Relaxed structures: MgTi2O5

Biaxial strain was applied to MgTi2O5 in the (010) plane. Positive strain is tensile. The atoms and the rest of the lattice relaxed, so that the only stress is the imposed one.

MgTi2O5 (Cmcm), relaxed in r2SCAN (VASP):
{"group": "Cmcm", "cell": {"a": 3.738, "b": 9.728, "c": 10.003}, "sites": [["Mg", "4c", 0, 0.1961, 0.75], ["O", "4c", 0, 0.2176, 0.25], ["O", "8f", 0, 0.0468, 0.6132], ["O", "8f", 0, 0.3134, 0.5625], ["Ti", "8f", 0, 0.1332, 0.0669]]}

MgTi2O5 (Cmcm), -1.6% biaxial strain in the (010) plane, relaxed in r2SCAN (VASP):
{"group": "Cmcm", "cell": {"a": 3.679, "b": 9.863, "c": 9.843}, "sites": [["Mg", "4c", 0, 0.1961, 0.75], ["O", "4c", 0, 0.2171, 0.25], ["O", "8f", 0, 0.0466, 0.6146], ["O", "8f", 0, 0.3129, 0.5618], ["Ti", "8f", 0, 0.1312, 0.0666]]}

MgTi2O5 (Cmcm), -1.6% biaxial strain in the (010) plane, relaxed in PBEsol (VASP):
{"group": "Cmcm", "cell": {"a": 3.669, "b": 9.856, "c": 9.831}, "sites": [["Mg", "4c", 0, 0.1971, 0.75], ["O", "4c", 0, 0.2152, 0.25], ["O", "8f", 0, 0.0464, 0.6147], ["O", "8f", 0, 0.313, 0.5611], ["Ti", "8f", 0, 0.1309, 0.0662]]}

MgTi2O5 (Cmcm), -0.8% biaxial strain in the (010) plane, relaxed in r2SCAN (VASP):
{"group": "Cmcm", "cell": {"a": 3.709, "b": 9.794, "c": 9.923}, "sites": [["Mg", "4c", 0, 0.1961, 0.75], ["O", "4c", 0, 0.2174, 0.25], ["O", "8f", 0, 0.0467, 0.6139], ["O", "8f", 0, 0.3131, 0.5622], ["Ti", "8f", 0, 0.1322, 0.0667]]}

MgTi2O5 (Cmcm), -0.8% biaxial strain in the (010) plane, relaxed in PBEsol (VASP):
{"group": "Cmcm", "cell": {"a": 3.698, "b": 9.785, "c": 9.911}, "sites": [["Mg", "4c", 0, 0.1971, 0.75], ["O", "4c", 0, 0.2155, 0.25], ["O", "8f", 0, 0.0465, 0.614], ["O", "8f", 0, 0.3133, 0.5615], ["Ti", "8f", 0, 0.1319, 0.0663]]}

MgTi2O5 (Cmcm), +0.8% biaxial strain in the (010) plane, relaxed in r2SCAN (VASP):
{"group": "Cmcm", "cell": {"a": 3.768, "b": 9.663, "c": 10.083}, "sites": [["Mg", "4c", 0, 0.1961, 0.75], ["O", "4c", 0, 0.2179, 0.25], ["O", "8f", 0, 0.0468, 0.6125], ["O", "8f", 0, 0.3137, 0.5628], ["Ti", "8f", 0, 0.1342, 0.0671]]}

MgTi2O5 (Cmcm), +0.8% biaxial strain in the (010) plane, relaxed in PBEsol (VASP):
{"group": "Cmcm", "cell": {"a": 3.758, "b": 9.648, "c": 10.071}, "sites": [["Mg", "4c", 0, 0.197, 0.75], ["O", "4c", 0, 0.2161, 0.25], ["O", "8f", 0, 0.0467, 0.6125], ["O", "8f", 0, 0.3139, 0.5623], ["Ti", "8f", 0, 0.1341, 0.0667]]}

MgTi2O5 (Cmcm), +1.6% biaxial strain in the (010) plane, relaxed in r2SCAN (VASP):
{"group": "Cmcm", "cell": {"a": 3.798, "b": 9.599, "c": 10.163}, "sites": [["Mg", "4c", 0, 0.1959, 0.75], ["O", "4c", 0, 0.2183, 0.25], ["O", "8f", 0, 0.0469, 0.6119], ["O", "8f", 0, 0.314, 0.563], ["Ti", "8f", 0, 0.1352, 0.0673]]}

MgTi2O5 (Cmcm), +1.6% biaxial strain in the (010) plane, relaxed in PBEsol (VASP):
{"group": "Cmcm", "cell": {"a": 3.788, "b": 9.582, "c": 10.151}, "sites": [["Mg", "4c", 0, 0.1969, 0.75], ["O", "4c", 0, 0.2165, 0.25], ["O", "8f", 0, 0.0467, 0.6118], ["O", "8f", 0, 0.3142, 0.5626], ["Ti", "8f", 0, 0.1351, 0.067]]}

MgTi2O5 (Cmcm), +1.6% biaxial strain in the (010) plane, other dimensions held, relaxed in r2SCAN (VASP):
{"group": "Cmcm", "cell": {"a": 3.798, "b": 9.728, "c": 10.163}, "sites": [["Mg", "4c", 0, 0.1954, 0.75], ["O", "4c", 0, 0.2171, 0.25], ["O", "8f", 0, 0.0463, 0.6118], ["O", "8f", 0, 0.3132, 0.5628], ["Ti", "8f", 0, 0.1343, 0.0671]]}

MgTi2O5 (Cmcm), +1.6% biaxial strain in the (010) plane, other dimensions held, relaxed in PBEsol (VASP):
{"group": "Cmcm", "cell": {"a": 3.788, "b": 9.715, "c": 10.151}, "sites": [["Mg", "4c", 0, 0.1965, 0.75], ["O", "4c", 0, 0.2152, 0.25], ["O", "8f", 0, 0.0462, 0.6117], ["O", "8f", 0, 0.3133, 0.5623], ["Ti", "8f", 0, 0.1341, 0.0668]]}
